Relaxed structures: Ba4BiSe2

One point defect at a time was put into Ba4BiSe2: Se vacancy; Bi vacancy; Bi interstitial. The perfect cell has 28 atoms. Its lattice was held, and the atoms relaxed.

A neutral Se vacancy in Ba4BiSe2 (I41/amd), 28-atom cell, relaxed in r2SCAN:
{"group": "P2/m", "cell": {"a": 10.459, "b": 10.675, "c": 10.675, "beta": 90.0}, "sites": [["Ba", "2m", 0.1972, 0, 0.5675], ["Ba", "2m", 0.2006, 0, 0.9288], ["Ba", "2n", 0.2952, 0.5, 0.5699], ["Ba", "2n", 0.3013, 0.5, 0.9288], ["Ba", "4o", 0.0483, 0.318, 0.2458], ["Ba", "4o", 0.4481, 0.1804, 0.2499], ["Bi", "2m", 0.1256, 0, 0.2453], ["Bi", "2n", 0.3724, 0.5, 0.2512], ["Se", "1b", 0, 0.5, 0], ["Se", "1d", 0.5, 0, 0], ["Se", "1g", 0.5, 0, 0.5], ["Se", "4o", 0.2519, 0.2491, 0.7513]]}

A neutral Bi vacancy in Ba4BiSe2 (I41/amd), 28-atom cell, relaxed in r2SCAN:
{"group": "P-4m2", "cell": {"a": 10.675, "c": 10.459}, "sites": [["Ba", "4j", 0, 0.1837, 0.3338], ["Ba", "4j", 0, 0.3136, 0.9289], ["Ba", "4k", 0.1809, 0.5, 0.5788], ["Ba", "4k", 0.3171, 0.5, 0.1737], ["Bi", "1c", 0.5, 0.5, 0.5], ["Bi", "2g", 0, 0.5, 0.2505], ["Se", "4j", 0, 0.249, 0.6295], ["Se", "4k", 0.2475, 0.5, 0.8764]]}

A neutral Bi interstitial in Ba4BiSe2 (I41/amd), 28-atom cell, relaxed in r2SCAN:
29
Lattice="0 0 10.459 -10.6753 0 0 0 -10.6753 0" pbc="T T T"
Bi -0.112 -0.193 0.207
Ba -3.585 -10.367 0.791
Ba -7.477 -0.454 0.877
Bi -6.558 -7.979 1.407
Se -5.166 -2.653 1.435
Ba -3.575 -5.702 1.592
Ba -7.557 -4.829 2
Bi -0.283 -5.361 2.736
Ba -10.403 -8.771 3.412
Ba -0.505 -1.949 3.479
Se -2.811 -10.238 4.031
Se -8.195 -0.61 4.041
Ba -5.784 -8.752 4.628
Ba -5.218 -1.919 4.553
Bi -5.532 -5.303 5.308
Ba -8.967 -5.116 6.041
Ba -2.176 -5.708 6.353
Se -10.289 -8.054 6.585
Se -0.482 -2.703 6.582
Ba -8.991 -0.303 7.134
Ba -2.14 -10.369 7.3
Bi -5.643 -10.608 7.793
Ba -5.628 -7.18 8.638
Ba -5.655 -3.195 8.641
Se -3.074 -4.589 9.133
Se -8.248 -4.937 9.203
Se -2.682 -8.011 9.366
Ba -0.331 -3.417 9.754
Ba -10.276 -7.483 9.867
